SnSi13 (R3m)

SnSi13 was modelled from GeSi13 (R3m; itself made from Si by substitution) by replacing Ge by Sn.

Our DFT code relaxed the cell in r2SCAN, with our DFT code's soft PAW datasets, plane waves to 500 eV, Gaussian smearing of 0.1 eV. A copy was also relaxed with PBEsol (our DFT code).

Computing times, on virtual CPUs of a shared AMD EPYC server
Method | k-points | One run
r2SCAN (our DFT code) | 9×9×9 | 3.6 min on 1 CPU
PBEsol (our DFT code) | 9×9×9 | 1.7 min on 1 CPU
r2SCAN+rVV10 (our DFT code) | 9×9×9 | 1.9 min on 1 CPU
TASK (VASP) | 9×9×9 | not given
HSE06 (our DFT code) | 9×9×9 | 1.9 min on 16 CPUs
One run is the wall time to compute the 14-atom cell from scratch, at fixed geometry with those k-points, plus any analysis of its bands, orbitals and charges, which differs between methods.

For the thermal conductivity, force constants were fitted to randomly displaced supercells, with k-meshes of their own, for the phonons' Boltzmann equation with three-phonon, four-phonon and isotope scattering. The crystal is perfect, ordered and at its 0 K volume, and conduction and scattering by electrons are left out. With r2SCAN or PBEsol, half of about 90 measured crystals came within a fifth and nine in ten within a factor of 2, not counting the softest and most anharmonic, for which no value is given. Where a gap was too narrow for Born charges, long-range dipole forces are left out, which in tests changed a value by up to about 10%. A random alloy can conduct several times less than an ordered one, and tens of times less if its masses differ widely. A learned potential lacks long-range dipole forces, and is typically 10 to 25% from DFT.

data_SnSi13
_symmetry_space_group_name_H-M 'R3m'
_symmetry_Int_Tables_number 160
_cell_length_a 3.902
_cell_length_b 3.902
_cell_length_c 67.126
_cell_angle_alpha 90
_cell_angle_beta 90
_cell_angle_gamma 120
loop_
_atom_site_label
_atom_site_fract_x
_atom_site_fract_y
_atom_site_fract_z
Si1 0 0 0.0347
Si2 0 0 0.3566
Si3 0 0 0.7479
Si4 0 0 0.0698
Si5 0 0 0.461
Si6 0 0 0.783
Si7 0 0 0.1821
Si8 0 0 0.895
Si9 0 0 0.217
Si10 0 0 0.6083
Si11 0 0 0.9302
Si12 0 0 0.3215
Si13 0 0 0.6434
Sn1 0 0 0.4996

Method | Formation energy (eV/atom) | Volume per atom (Å³) | Mean lattice thermal conductivity at 300 K (W/(m K)) | Bulk modulus (GPa)
r2SCAN | 0.055 | 21.07 | 55.8 | n/a
PBEsol | 0.049 | 20.91 | 38.0 | 87

It has no band gap in r2SCAN.

At 0 K, r2SCAN finds no imaginary vibration at the zone centre. In r2SCAN it is unstable against its elements.